Relaxed structures: LaYSbBi

In LaYSbBi, one Sb atom in 7 was replaced by As or Se. All runs used one cell of 28 atoms, in which the atoms and the lattice relaxed.

As substituting for Sb in LaYSbBi (R3m), 1 in 7, relaxed in r2SCAN:
{"group": "R3", "cell": {"a": 12.002, "c": 22.191}, "sites": [["As", "3a", 0, 0, 0.8949], ["Bi", "3a", 0, 0, 0.3865], ["Bi", "9b", 0.045, 0.2381, 0.054], ["Bi", "9b", 0.1396, 0.7114, 0.3859], ["La", "3a", 0, 0, 0.1427], ["La", "9b", 0.045, 0.2307, 0.8111], ["La", "9b", 0.1432, 0.7153, 0.1425], ["Sb", "9b", 0.0491, 0.2393, 0.5621], ["Sb", "9b", 0.143, 0.7158, 0.8953], ["Y", "3a", 0, 0, 0.6397], ["Y", "9b", 0.0486, 0.239, 0.3062], ["Y", "9b", 0.1496, 0.7111, 0.6375]]}

As substituting for Sb in LaYSbBi (R3m), 1 in 7, relaxed in PBEsol:
{"group": "R3", "cell": {"a": 11.822, "c": 21.829}, "sites": [["As", "3a", 0, 0, 0.1052], ["Bi", "3a", 0, 0, 0.6135], ["Bi", "9b", 0.0443, 0.8054, 0.281], ["Bi", "9b", 0.1395, 0.4282, 0.6124], ["La", "3a", 0, 0, 0.8571], ["La", "9b", 0.0488, 0.81, 0.5238], ["La", "9b", 0.1478, 0.4367, 0.8553], ["Sb", "9b", 0.0493, 0.8098, 0.7715], ["Sb", "9b", 0.1434, 0.4275, 0.1044], ["Y", "3a", 0, 0, 0.3605], ["Y", "9b", 0.0439, 0.8166, 0.0296], ["Y", "9b", 0.143, 0.4277, 0.3608]]}

As substituting for Sb in LaYSbBi (R3m), 1 in 7, relaxed in r2SCAN+SOC:
{"group": "R3", "cell": {"a": 11.983, "c": 22.163}, "sites": [["As", "3a", 0, 0, 0.105], ["Bi", "3a", 0, 0, 0.6136], ["Bi", "9b", 0.0447, 0.8062, 0.2809], ["Bi", "9b", 0.1402, 0.4285, 0.6127], ["La", "3a", 0, 0, 0.8572], ["La", "9b", 0.0487, 0.8098, 0.524], ["La", "9b", 0.1478, 0.4361, 0.8555], ["Sb", "9b", 0.0491, 0.8097, 0.7713], ["Sb", "9b", 0.1432, 0.4274, 0.1044], ["Y", "3a", 0, 0, 0.3604], ["Y", "9b", 0.0444, 0.8165, 0.0294], ["Y", "9b", 0.1428, 0.4276, 0.3606]]}

As substituting for Sb in LaYSbBi (R3m), 1 in 7, relaxed in HSE06:
{"group": "R3", "cell": {"a": 11.965, "c": 22.093}, "sites": [["As", "3a", 0, 0, 0.8947], ["Bi", "3a", 0, 0, 0.3865], ["Bi", "9b", 0.045, 0.2382, 0.054], ["Bi", "9b", 0.1394, 0.7113, 0.3858], ["La", "3a", 0, 0, 0.1427], ["La", "9b", 0.0449, 0.2308, 0.8111], ["La", "9b", 0.1431, 0.7152, 0.1426], ["Sb", "9b", 0.0492, 0.2393, 0.5622], ["Sb", "9b", 0.143, 0.7158, 0.8953], ["Y", "3a", 0, 0, 0.6398], ["Y", "9b", 0.0485, 0.239, 0.3062], ["Y", "9b", 0.1496, 0.711, 0.6375]]}

Se substituting for Sb in LaYSbBi (R3m), 1 in 7, relaxed in r2SCAN:
{"group": "R3", "cell": {"a": 11.996, "c": 22.173}, "sites": [["Bi", "3a", 0, 0, 0.6135], ["Bi", "9b", 0.0458, 0.8081, 0.2801], ["Bi", "9b", 0.1416, 0.4294, 0.6133], ["La", "3a", 0, 0, 0.8573], ["La", "9b", 0.0482, 0.81, 0.5242], ["La", "9b", 0.1442, 0.4311, 0.8571], ["Sb", "9b", 0.0493, 0.8092, 0.7713], ["Sb", "9b", 0.1428, 0.4266, 0.1047], ["Se", "3a", 0, 0, 0.1042], ["Y", "3a", 0, 0, 0.3606], ["Y", "9b", 0.0461, 0.8114, 0.0277], ["Y", "9b", 0.1429, 0.4283, 0.3607]]}

Se substituting for Sb in LaYSbBi (R3m), 1 in 7, relaxed in PBEsol:
{"group": "R3", "cell": {"a": 11.824, "c": 21.812}, "sites": [["Bi", "3a", 0, 0, 0.3865], ["Bi", "9b", 0.0453, 0.2378, 0.0537], ["Bi", "9b", 0.1405, 0.7121, 0.3863], ["La", "3a", 0, 0, 0.1429], ["La", "9b", 0.0457, 0.2339, 0.8101], ["La", "9b", 0.1435, 0.7151, 0.1428], ["Sb", "9b", 0.0495, 0.2399, 0.5621], ["Sb", "9b", 0.1427, 0.716, 0.8952], ["Se", "3a", 0, 0, 0.8958], ["Y", "3a", 0, 0, 0.6393], ["Y", "9b", 0.0481, 0.2384, 0.3057], ["Y", "9b", 0.146, 0.7119, 0.6384]]}

Se substituting for Sb in LaYSbBi (R3m), 1 in 7, relaxed in r2SCAN+SOC:
{"group": "R3", "cell": {"a": 11.981, "c": 22.147}, "sites": [["Bi", "3a", 0, 0, 0.3864], ["Bi", "9b", 0.0456, 0.2374, 0.0533], ["Bi", "9b", 0.1414, 0.7125, 0.3865], ["La", "3a", 0, 0, 0.1428], ["La", "9b", 0.0464, 0.2353, 0.8097], ["La", "9b", 0.1434, 0.7149, 0.1426], ["Sb", "9b", 0.0495, 0.2401, 0.5621], ["Sb", "9b", 0.1425, 0.716, 0.8954], ["Se", "3a", 0, 0, 0.896], ["Y", "3a", 0, 0, 0.6393], ["Y", "9b", 0.0479, 0.2384, 0.3059], ["Y", "9b", 0.145, 0.7126, 0.6389]]}

Se substituting for Sb in LaYSbBi (R3m), 1 in 7, relaxed in HSE06:
{"group": "R3", "cell": {"a": 11.958, "c": 22.068}, "sites": [["Bi", "3a", 0, 0, 0.6135], ["Bi", "9b", 0.0457, 0.8079, 0.2802], ["Bi", "9b", 0.1416, 0.4293, 0.6133], ["La", "3a", 0, 0, 0.8572], ["La", "9b", 0.048, 0.8099, 0.5241], ["La", "9b", 0.144, 0.4309, 0.8571], ["Sb", "9b", 0.0494, 0.8092, 0.7713], ["Sb", "9b", 0.1427, 0.4266, 0.1046], ["Se", "3a", 0, 0, 0.1043], ["Y", "3a", 0, 0, 0.3605], ["Y", "9b", 0.046, 0.8117, 0.0277], ["Y", "9b", 0.1429, 0.4283, 0.3607]]}
